Relaxed structures: Ge3Si

In Ge3Si, one Si atom in 12 (site 1 of 4) was replaced by B, N or As. All runs used one cell of 48 atoms, in which the atoms and the lattice relaxed.

Ge3Si (P3m1), relaxed in r2SCAN:
{"group": "P3m1", "cell": {"a": 3.957, "c": 26.009}, "sites": [["Ge", "1a", 0, 0, 0.0424], ["Ge", "1a", 0, 0, 0.202], ["Ge", "1a", 0, 0, 0.2961], ["Ge", "1a", 0, 0, 0.4556], ["Ge", "1a", 0, 0, 0.5496], ["Ge", "1a", 0, 0, 0.7055], ["Ge", "1b", "1/3", "2/3", 0.0749], ["Ge", "1b", "1/3", "2/3", 0.1698], ["Ge", "1b", "1/3", "2/3", 0.5821], ["Ge", "1c", "2/3", "1/3", 0.3284], ["Ge", "1c", "2/3", "1/3", 0.4233], ["Ge", "1c", "2/3", "1/3", 0.92], ["Si", "1a", 0, 0, 0.798], ["Si", "1a", 0, 0, 0.9505], ["Si", "1b", "1/3", "2/3", 0.6751], ["Si", "1c", "2/3", "1/3", 0.8266]]}

Ge3Si (P3m1), relaxed in PBEsol:
{"group": "P3m1", "cell": {"a": 3.955, "c": 25.981}, "sites": [["Ge", "1a", 0, 0, 0.0422], ["Ge", "1a", 0, 0, 0.2019], ["Ge", "1a", 0, 0, 0.2961], ["Ge", "1a", 0, 0, 0.4558], ["Ge", "1a", 0, 0, 0.5498], ["Ge", "1a", 0, 0, 0.7057], ["Ge", "1b", "1/3", "2/3", 0.0747], ["Ge", "1b", "1/3", "2/3", 0.1696], ["Ge", "1b", "1/3", "2/3", 0.5824], ["Ge", "1c", "2/3", "1/3", 0.3284], ["Ge", "1c", "2/3", "1/3", 0.4234], ["Ge", "1c", "2/3", "1/3", 0.9199], ["Si", "1a", 0, 0, 0.7982], ["Si", "1a", 0, 0, 0.9502], ["Si", "1b", "1/3", "2/3", 0.6753], ["Si", "1c", "2/3", "1/3", 0.8265]]}

Ge3Si (P3m1), relaxed in r2SCAN+rVV10:
{"group": "P3m1", "cell": {"a": 3.945, "c": 25.935}, "sites": [["Ge", "1a", 0, 0, 0.0426], ["Ge", "1a", 0, 0, 0.2021], ["Ge", "1a", 0, 0, 0.2961], ["Ge", "1a", 0, 0, 0.4555], ["Ge", "1a", 0, 0, 0.5495], ["Ge", "1a", 0, 0, 0.7055], ["Ge", "1b", "1/3", "2/3", 0.075], ["Ge", "1b", "1/3", "2/3", 0.1698], ["Ge", "1b", "1/3", "2/3", 0.582], ["Ge", "1c", "2/3", "1/3", 0.3284], ["Ge", "1c", "2/3", "1/3", 0.4233], ["Ge", "1c", "2/3", "1/3", 0.9201], ["Si", "1a", 0, 0, 0.798], ["Si", "1a", 0, 0, 0.9506], ["Si", "1b", "1/3", "2/3", 0.675], ["Si", "1c", "2/3", "1/3", 0.8266]]}

B substituting for Si (site 1 of 4) in Ge3Si (P3m1), 1 in 12, relaxed in r2SCAN:
{"group": "P31m", "cell": {"a": 6.804, "c": 25.921}, "sites": [["B", "1a", 0, 0, 0.2013], ["Ge", "1a", 0, 0, 0.2841], ["Ge", "1a", 0, 0, 0.4494], ["Ge", "1a", 0, 0, 0.5432], ["Ge", "1a", 0, 0, 0.7042], ["Ge", "1a", 0, 0, 0.7986], ["Ge", "1a", 0, 0, 0.9588], ["Ge", "2b", "1/3", "2/3", 0.293], ["Ge", "2b", "1/3", "2/3", 0.4478], ["Ge", "2b", "1/3", "2/3", 0.5422], ["Ge", "2b", "1/3", "2/3", 0.7041], ["Ge", "2b", "1/3", "2/3", 0.7983], ["Ge", "2b", "1/3", "2/3", 0.9609], ["Ge", "3c", 0, 0.329, 0.0839], ["Ge", "3c", 0, 0.3335, 0.6709], ["Ge", "3c", 0, 0.334, 0.5758], ["Ge", "3c", 0, 0.6652, 0.9267], ["Ge", "3c", 0, 0.6659, 0.8317], ["Ge", "3c", 0, 0.6693, 0.4147], ["Si", "1a", 0, 0, 0.0504], ["Si", "2b", "1/3", "2/3", 0.0535], ["Si", "2b", "1/3", "2/3", 0.2006], ["Si", "3c", 0, 0.2994, 0.1778], ["Si", "3c", 0, 0.6727, 0.3216]]}

B substituting for Si (site 1 of 4) in Ge3Si (P3m1), 1 in 12, relaxed in PBEsol:
{"group": "P31m", "cell": {"a": 6.798, "c": 25.895}, "sites": [["B", "1a", 0, 0, 0.2012], ["Ge", "1a", 0, 0, 0.2834], ["Ge", "1a", 0, 0, 0.4492], ["Ge", "1a", 0, 0, 0.5431], ["Ge", "1a", 0, 0, 0.7043], ["Ge", "1a", 0, 0, 0.7988], ["Ge", "1a", 0, 0, 0.9591], ["Ge", "2b", "1/3", "2/3", 0.2927], ["Ge", "2b", "1/3", "2/3", 0.4473], ["Ge", "2b", "1/3", "2/3", 0.5417], ["Ge", "2b", "1/3", "2/3", 0.7042], ["Ge", "2b", "1/3", "2/3", 0.7984], ["Ge", "2b", "1/3", "2/3", 0.9615], ["Ge", "3c", 0, 0.3289, 0.0844], ["Ge", "3c", 0, 0.3335, 0.6708], ["Ge", "3c", 0, 0.3342, 0.5757], ["Ge", "3c", 0, 0.6649, 0.927], ["Ge", "3c", 0, 0.6658, 0.832], ["Ge", "3c", 0, 0.6696, 0.4142], ["Si", "1a", 0, 0, 0.0507], ["Si", "2b", "1/3", "2/3", 0.0541], ["Si", "2b", "1/3", "2/3", 0.2002], ["Si", "3c", 0, 0.2981, 0.1783], ["Si", "3c", 0, 0.6731, 0.3211]]}

N substituting for Si (site 1 of 4) in Ge3Si (P3m1), 1 in 12, relaxed in r2SCAN:
{"group": "P31m", "cell": {"a": 6.801, "c": 25.786}, "sites": [["Ge", "1a", 0, 0, 0.2832], ["Ge", "1a", 0, 0, 0.4494], ["Ge", "1a", 0, 0, 0.5435], ["Ge", "1a", 0, 0, 0.7042], ["Ge", "1a", 0, 0, 0.7993], ["Ge", "1a", 0, 0, 0.9577], ["Ge", "2b", "1/3", "2/3", 0.293], ["Ge", "2b", "1/3", "2/3", 0.4463], ["Ge", "2b", "1/3", "2/3", 0.5414], ["Ge", "2b", "1/3", "2/3", 0.7039], ["Ge", "2b", "1/3", "2/3", 0.7985], ["Ge", "2b", "1/3", "2/3", 0.9623], ["Ge", "3c", 0, 0.3246, 0.0847], ["Ge", "3c", 0, 0.3336, 0.6708], ["Ge", "3c", 0, 0.3346, 0.5752], ["Ge", "3c", 0, 0.6637, 0.9275], ["Ge", "3c", 0, 0.6651, 0.832], ["Ge", "3c", 0, 0.672, 0.414], ["N", "1a", 0, 0, 0.201], ["Si", "1a", 0, 0, 0.0493], ["Si", "2b", "1/3", "2/3", 0.0557], ["Si", "2b", "1/3", "2/3", 0.2015], ["Si", "3c", 0, 0.2915, 0.1782], ["Si", "3c", 0, 0.6714, 0.3202]]}

N substituting for Si (site 1 of 4) in Ge3Si (P3m1), 1 in 12, relaxed in PBEsol:
{"group": "P31m", "cell": {"a": 6.794, "c": 25.743}, "sites": [["Ge", "1a", 0, 0, 0.2823], ["Ge", "1a", 0, 0, 0.4492], ["Ge", "1a", 0, 0, 0.5432], ["Ge", "1a", 0, 0, 0.7044], ["Ge", "1a", 0, 0, 0.7996], ["Ge", "1a", 0, 0, 0.9579], ["Ge", "2b", "1/3", "2/3", 0.2923], ["Ge", "2b", "1/3", "2/3", 0.4454], ["Ge", "2b", "1/3", "2/3", 0.5406], ["Ge", "2b", "1/3", "2/3", 0.704], ["Ge", "2b", "1/3", "2/3", 0.7986], ["Ge", "2b", "1/3", "2/3", 0.9635], ["Ge", "3c", 0, 0.3237, 0.0856], ["Ge", "3c", 0, 0.3336, 0.6706], ["Ge", "3c", 0, 0.335, 0.5749], ["Ge", "3c", 0, 0.6628, 0.9281], ["Ge", "3c", 0, 0.6647, 0.8325], ["Ge", "3c", 0, 0.6727, 0.4131], ["N", "1a", 0, 0, 0.2008], ["Si", "1a", 0, 0, 0.0495], ["Si", "2b", "1/3", "2/3", 0.0571], ["Si", "2b", "1/3", "2/3", 0.2006], ["Si", "3c", 0, 0.2888, 0.1789], ["Si", "3c", 0, 0.6717, 0.3192]]}

As substituting for Si (site 1 of 4) in Ge3Si (P3m1), 1 in 12, spin-polarized, relaxed in r2SCAN:
{"group": "P31m", "cell": {"a": 6.876, "c": 25.93}, "sites": [["As", "1a", 0, 0, 0.2001], ["Ge", "1a", 0, 0, 0.2959], ["Ge", "1a", 0, 0, 0.45], ["Ge", "1a", 0, 0, 0.5443], ["Ge", "1a", 0, 0, 0.7039], ["Ge", "1a", 0, 0, 0.7982], ["Ge", "1a", 0, 0, 0.9585], ["Ge", "2b", "1/3", "2/3", 0.2941], ["Ge", "2b", "1/3", "2/3", 0.4498], ["Ge", "2b", "1/3", "2/3", 0.5441], ["Ge", "2b", "1/3", "2/3", 0.704], ["Ge", "2b", "1/3", "2/3", 0.7984], ["Ge", "2b", "1/3", "2/3", 0.9579], ["Ge", "3c", 0, 0.3335, 0.6717], ["Ge", "3c", 0, 0.3335, 0.5764], ["Ge", "3c", 0, 0.335, 0.0801], ["Ge", "3c", 0, 0.6669, 0.8305], ["Ge", "3c", 0, 0.6671, 0.4175], ["Ge", "3c", 0, 0.6671, 0.9258], ["Si", "1a", 0, 0, 0.0511], ["Si", "2b", "1/3", "2/3", 0.0501], ["Si", "2b", "1/3", "2/3", 0.202], ["Si", "3c", 0, 0.3472, 0.1729], ["Si", "3c", 0, 0.6649, 0.3241]]}

As substituting for Si (site 1 of 4) in Ge3Si (P3m1), 1 in 12, spin-polarized, relaxed in PBEsol:
{"group": "P31m", "cell": {"a": 6.873, "c": 25.893}, "sites": [["As", "1a", 0, 0, 0.1999], ["Ge", "1a", 0, 0, 0.2958], ["Ge", "1a", 0, 0, 0.4498], ["Ge", "1a", 0, 0, 0.5442], ["Ge", "1a", 0, 0, 0.7039], ["Ge", "1a", 0, 0, 0.7983], ["Ge", "1a", 0, 0, 0.9588], ["Ge", "2b", "1/3", "2/3", 0.294], ["Ge", "2b", "1/3", "2/3", 0.4495], ["Ge", "2b", "1/3", "2/3", 0.5439], ["Ge", "2b", "1/3", "2/3", 0.704], ["Ge", "2b", "1/3", "2/3", 0.7985], ["Ge", "2b", "1/3", "2/3", 0.9582], ["Ge", "3c", 0, 0.3335, 0.6717], ["Ge", "3c", 0, 0.3335, 0.5763], ["Ge", "3c", 0, 0.3348, 0.0802], ["Ge", "3c", 0, 0.6669, 0.8307], ["Ge", "3c", 0, 0.6672, 0.926], ["Ge", "3c", 0, 0.6672, 0.4172], ["Si", "1a", 0, 0, 0.0514], ["Si", "2b", "1/3", "2/3", 0.0505], ["Si", "2b", "1/3", "2/3", 0.2018], ["Si", "3c", 0, 0.3465, 0.1731], ["Si", "3c", 0, 0.6649, 0.3238]]}

As substituting for Si (site 1 of 4) in Ge3Si (P3m1), 1 in 12, spin-polarized, relaxed in r2SCAN+rVV10:
{"group": "P31m", "cell": {"a": 6.855, "c": 25.851}, "sites": [["As", "1a", 0, 0, 0.2001], ["Ge", "1a", 0, 0, 0.296], ["Ge", "1a", 0, 0, 0.4502], ["Ge", "1a", 0, 0, 0.5444], ["Ge", "1a", 0, 0, 0.7038], ["Ge", "1a", 0, 0, 0.7981], ["Ge", "1a", 0, 0, 0.9584], ["Ge", "2b", "1/3", "2/3", 0.2942], ["Ge", "2b", "1/3", "2/3", 0.4499], ["Ge", "2b", "1/3", "2/3", 0.5442], ["Ge", "2b", "1/3", "2/3", 0.704], ["Ge", "2b", "1/3", "2/3", 0.7983], ["Ge", "2b", "1/3", "2/3", 0.9578], ["Ge", "3c", 0, 0.3335, 0.6717], ["Ge", "3c", 0, 0.3335, 0.5764], ["Ge", "3c", 0, 0.3348, 0.08], ["Ge", "3c", 0, 0.6669, 0.8305], ["Ge", "3c", 0, 0.6671, 0.9257], ["Ge", "3c", 0, 0.6671, 0.4175], ["Si", "1a", 0, 0, 0.051], ["Si", "2b", "1/3", "2/3", 0.0501], ["Si", "2b", "1/3", "2/3", 0.202], ["Si", "3c", 0, 0.3468, 0.173], ["Si", "3c", 0, 0.6649, 0.3242]]}
